Relaxed structures: OsSbS

Films of OsSbS with (001) faces were cut to different thicknesses. Each has the bulk's composition, and bare surfaces. Indices refer to the conventional cell of the ordered crystal (P21/c). The in-plane lattice was held at the bulk's, and all atoms relaxed.

OsSbS (P21/c), relaxed in PBEsol (Quantum ESPRESSO):
{"group": "P2_1/c", "cell": {"a": 6.212, "b": 6.128, "c": 6.214, "beta": 111.59}, "sites": [["Os", "4e", 0.297, 0.5154, 0.8027], ["S", "4e", 0.3533, 0.6338, 0.1802], ["Sb", "4e", 0.1489, 0.1304, 0.8716]]}

The (001) surface of OsSbS (P21/c), 5.8 Å film, relaxed in PBEsol (Quantum ESPRESSO):
12
Lattice="6.2122 0 0 0 6.1283 0 0 0 17.3054" pbc="T T F"
Sb 3.971 3.965 6.677
S 0.871 5.347 6.85
Os 2.898 0.005 7.424
Sb 5.317 0.932 7.528
S 2.194 2.245 7.618
Os 0.075 3.295 7.571
Os 1.555 2.833 9.735
S 5.647 3.884 9.687
Sb 2.524 5.196 9.777
Os 4.943 6.123 9.882
S 0.759 0.781 10.455
Sb 3.87 2.163 10.629

The (001) surface of OsSbS (P21/c), 8.7 Å film, relaxed in PBEsol (Quantum ESPRESSO):
18
Lattice="6.2122 0 0 0 6.1283 0 0 0 20.1967" pbc="T T F"
Sb 3.9 3.924 6.625
S 0.654 5.307 6.911
Os 2.716 0.035 7.087
S 2.056 2.217 7.538
Os 6.17 3.233 7.595
Sb 5.124 0.826 7.819
Sb 2.725 5.282 9.471
S 5.711 3.872 9.709
Os 1.62 2.953 9.79
Os 5.076 6.017 10.407
S 0.985 0.808 10.487
Sb 3.971 2.218 10.726
Sb 1.572 3.891 12.378
Os 0.526 0.169 12.602
S 4.64 5.281 12.659
Os 3.98 3.099 13.109
S 6.042 2.243 13.285
Sb 2.796 0.86 13.572

The (001) surface of OsSbS (P21/c), 11.6 Å film, relaxed in PBEsol (Quantum ESPRESSO):
24
Lattice="6.2122 0 0 0 6.1283 0 0 0 23.0879" pbc="T T F"
Sb 3.899 3.939 6.625
S 0.648 5.323 6.905
Os 2.713 0.045 7.079
S 2.051 2.226 7.533
Os 6.167 3.246 7.599
Sb 5.116 0.842 7.828
Sb 2.722 5.303 9.461
S 5.714 3.896 9.704
Os 1.627 2.956 9.793
Os 5.073 6.042 10.403
S 0.992 0.813 10.507
Sb 4 2.271 10.793
Sb 1.551 3.857 12.295
S 4.558 5.316 12.581
Os 0.477 0.087 12.685
Os 3.924 3.172 13.295
S 6.049 2.233 13.384
Sb 2.828 0.825 13.627
Sb 0.434 5.286 15.26
Os 5.595 2.882 15.489
S 3.499 3.902 15.555
Os 2.837 6.083 16.009
S 4.902 0.805 16.183
Sb 1.651 2.189 16.463
